Relaxed structures: Sc4AlGaN6

Biaxial strain was applied to Sc4AlGaN6 in the (001) plane. Positive strain is tensile. Indices refer to the conventional cell of the ordered crystal (C2/m). The atoms and the rest of the lattice relaxed, so that the only stress is the imposed one.

Sc4AlGaN6 (C2/m), relaxed in PBE (VASP):
{"group": "C2/m", "cell": {"a": 5.469, "b": 9.271, "c": 5.468, "beta": 110.65}, "sites": [["Al", "2b", 0, 0.5, 0], ["Ga", "2c", 0, 0, 0.5], ["N", "4i", 0.2386, 0.5, 0.7614], ["N", "8j", 0.2464, 0.3411, 0.2474], ["Sc", "4g", 0, 0.1655, 0], ["Sc", "4h", 0, 0.3339, 0.5]]}

Sc4AlGaN6 (C2/m), +0.8% biaxial strain in the (001) plane, relaxed in PBEsol (our DFT code):
{"group": "C2/m", "cell": {"a": 5.45, "b": 9.245, "c": 5.395, "beta": 110.77}, "sites": [["Al", "2b", 0, 0.5, 0], ["Ga", "2c", 0, 0, 0.5], ["N", "4i", 0.2396, 0.5, 0.7605], ["N", "8j", 0.2467, 0.3408, 0.2478], ["Sc", "4g", 0, 0.1655, 0], ["Sc", "4h", 0, 0.3339, 0.5]]}

Sc4AlGaN6 (C2/m), +1.6% biaxial strain in the (001) plane, relaxed in PBEsol (our DFT code):
{"group": "C2/m", "cell": {"a": 5.493, "b": 9.318, "c": 5.385, "beta": 111.0}, "sites": [["Al", "2b", 0, 0.5, 0], ["Ga", "2c", 0, 0, 0.5], ["N", "4i", 0.2395, 0.5, 0.7608], ["N", "8j", 0.2467, 0.3408, 0.2479], ["Sc", "4g", 0, 0.1653, 0], ["Sc", "4h", 0, 0.3341, 0.5]]}

Sc4AlGaN6 (C2/m), +2.4% biaxial strain in the (001) plane, relaxed in PBEsol (our DFT code):
{"group": "C2/m", "cell": {"a": 5.537, "b": 9.392, "c": 5.375, "beta": 111.24}, "sites": [["Al", "2b", 0, 0.5, 0], ["Ga", "2c", 0, 0, 0.5], ["N", "4i", 0.2394, 0.5, 0.7611], ["N", "8j", 0.2467, 0.3408, 0.248], ["Sc", "4g", 0, 0.165, 0], ["Sc", "4h", 0, 0.3344, 0.5]]}

Sc4AlGaN6 (C2/m), +2.4% biaxial strain in the (001) plane, relaxed in PBE (VASP):
{"group": "C2/m", "cell": {"a": 5.6, "b": 9.494, "c": 5.44, "beta": 111.34}, "sites": [["Al", "2b", 0, 0.5, 0], ["Ga", "2c", 0, 0, 0.5], ["N", "4i", 0.2381, 0.5, 0.7624], ["N", "8j", 0.2464, 0.3412, 0.2478], ["Sc", "4g", 0, 0.1647, 0], ["Sc", "4h", 0, 0.3347, 0.5]]}

Sc4AlGaN6 (C2/m), +2.4% biaxial strain in the (001) plane, relaxed in r2SCAN (our DFT code):
{"group": "C2/m", "cell": {"a": 5.561, "b": 9.439, "c": 5.404, "beta": 111.32}, "sites": [["Al", "2b", 0, 0.5, 0], ["Ga", "2c", 0, 0, 0.5], ["N", "4i", 0.2392, 0.5, 0.7612], ["N", "8j", 0.247, 0.3419, 0.2482], ["Sc", "4g", 0, 0.1647, 0], ["Sc", "4h", 0, 0.3348, 0.5]]}

Sc4AlGaN6 (C2/m), +2.4% biaxial strain in the (001) plane, other dimensions held, relaxed in PBEsol (our DFT code):
{"group": "C2/m", "cell": {"a": 5.537, "b": 9.392, "c": 5.422, "beta": 110.98}, "sites": [["Al", "2b", 0, 0.5, 0], ["Ga", "2c", 0, 0, 0.5], ["N", "4i", 0.2393, 0.5, 0.7611], ["N", "8j", 0.2469, 0.3407, 0.248], ["Sc", "4g", 0, 0.1651, 0], ["Sc", "4h", 0, 0.3344, 0.5]]}
